BaSr3Zn4In4 (Pm)

This crystal was built from BaZnIn (C2/m) by replacing 75% of the Ba by Sr in an ordered pattern.

Method
The geometry is from r2SCAN (500 eV cutoff) under symmetry constraints. Values from PBEsol and the machine-learned potential PET-OMAD-S follow a separate relaxation.

Computing times, on virtual CPUs of a shared AMD EPYC server
Method | k-points | One run
r2SCAN | 6×4×4 | 2.6 min on 1 CPU
PBEsol | 6×4×4 | 2.1 min on 1 CPU
PET-OMAD-S | n/a | under 1 s on 1 CPU
One run is the wall time to compute the 12-atom cell from scratch, at fixed geometry with those k-points, plus any analysis of its bands, orbitals and charges, which differs between methods.

The density of states is a broadened average over interpolated bands, and can be 20% or more from the value at the Fermi level itself.

Properties
Formation energy (eV/atom): r2SCAN gives −0.429, PBEsol gives −0.360, PET-OMAD-S gives −0.366
Volume per atom (Å³): r2SCAN gives 27.36, PBEsol gives 26.25, PET-OMAD-S gives 26.24
Bulk modulus (GPa): PBEsol gives 40, PET-OMAD-S gives 37
Density of states within 0.4 eV of E_F (states/eV per atom): r2SCAN gives 0.50, PBEsol gives 0.55

It has no band gap in r2SCAN.

Stability
At 0 K, r2SCAN finds no imaginary vibration at the zone centre. Its r2SCAN energy of mixing from BaZnIn and SrZnIn in the C2/m structure is +5 meV/atom.

Structure
data_BaSr3Zn4In4
_symmetry_space_group_name_H-M 'Pm'
_symmetry_Int_Tables_number 6
_cell_length_a 8.068
_cell_length_b 4.861
_cell_length_c 8.374
_cell_angle_alpha 90
_cell_angle_beta 91.46
_cell_angle_gamma 90
loop_
_atom_site_label
_atom_site_fract_x
_atom_site_fract_y
_atom_site_fract_z
Zn1 0.0501 0 0.3384
Zn2 0.5571 0.5 0.8499
Zn3 0.9403 0 0.6557
Zn4 0.451 0.5 0.1525
In1 0.4405 0 0.3253
In2 0.9293 0.5 0.8294
In3 0.5701 0 0.6732
In4 0.0597 0.5 0.1666
Sr1 0.7468 0 0.0465
Ba1 0.2468 0.5 0.5525
Sr2 0.2544 0 0.958
Sr3 0.7539 0.5 0.4518